Relaxed structures: ThSe

The outermost plane of Th on both faces of a (110) film of ThSe was replaced by Y, La or Hf. The film has 8 atoms in its cell. They relaxed, at the in-plane lattice that an earlier step gave it.

A (110) film of ThSe, about 10 Å thick, relaxed in PBEsol:
8
Lattice="3.6054 0 0 0 5.0988 0 0 0 20.655" pbc="T T F"
Se 1.803 0 6.513
Th 0 2.549 6.573
Th 0 0 9.025
Se 1.803 2.549 9.037
Se 1.803 0 11.618
Th 0 2.549 11.63
Th 0 0 14.082
Se 1.803 2.549 14.142

A (110) film of ThSe, about 10 Å thick, relaxed in r2SCAN:
8
Lattice="3.6054 0 0 0 5.0988 0 0 0 20.655" pbc="T T F"
Se 1.803 0 6.39
Th 0 2.549 6.485
Th 0 0 8.976
Se 1.803 2.549 8.998
Se 1.803 0 11.657
Th 0 2.549 11.679
Th 0 0 14.17
Se 1.803 2.549 14.265

A (110) film of ThSe, about 10 Å thick, with Y for the outermost Th, relaxed in PBEsol:
8
Lattice="3.6054 0 0 0 5.0988 0 0 0 20.5956" pbc="T T F"
Se 1.803 0 6.514
Y 0 2.549 6.645
Th 0 0 8.994
Se 1.803 2.549 8.995
Se 1.803 0 11.6
Th 0 2.549 11.601
Y 0 0 13.95
Se 1.803 2.549 14.082

A (110) film of ThSe, about 10 Å thick, with Y for the outermost Th, relaxed in r2SCAN:
8
Lattice="3.6054 0 0 0 5.0988 0 0 0 20.5956" pbc="T T F"
Se 1.803 0 6.414
Y 0 2.549 6.562
Th 0 0 8.96
Se 1.803 2.549 8.954
Se 1.803 0 11.641
Th 0 2.549 11.636
Y 0 0 14.034
Se 1.803 2.549 14.182

A (110) film of ThSe, about 10 Å thick, with La for the outermost Th, relaxed in PBEsol:
8
Lattice="3.6054 0 0 0 5.0988 0 0 0 20.5956" pbc="T T F"
Se 1.803 0 6.491
La 0 2.549 6.527
Th 0 0 9.008
Se 1.803 2.549 9.031
Se 1.803 0 11.564
Th 0 2.549 11.588
La 0 0 14.068
Se 1.803 2.549 14.105

A (110) film of ThSe, about 10 Å thick, with La for the outermost Th, relaxed in r2SCAN:
8
Lattice="3.6054 0 0 0 5.0988 0 0 0 20.5956" pbc="T T F"
Se 1.803 0 6.377
La 0 2.549 6.437
Th 0 0 8.974
Se 1.803 2.549 9
Se 1.803 0 11.596
Th 0 2.549 11.621
La 0 0 14.159
Se 1.803 2.549 14.218

A (110) film of ThSe, about 10 Å thick, with Hf for the outermost Th, relaxed in PBEsol:
8
Lattice="3.6054 0 0 0 5.0988 0 0 0 20.5956" pbc="T T F"
Se 1.803 0 6.534
Hf 0 2.549 6.87
Th 0 0 8.955
Se 1.803 2.549 8.954
Se 1.803 0 11.641
Th 0 2.549 11.641
Hf 0 0 13.725
Se 1.803 2.549 14.062

A (110) film of ThSe, about 10 Å thick, with Hf for the outermost Th, relaxed in r2SCAN:
8
Lattice="3.6054 0 0 0 5.0988 0 0 0 20.5956" pbc="T T F"
Se 1.803 0 6.421
Hf 0 2.549 6.781
Th 0 0 8.889
Se 1.803 2.549 8.908
Se 1.803 0 11.688
Th 0 2.549 11.707
Hf 0 0 13.815
Se 1.803 2.549 14.174
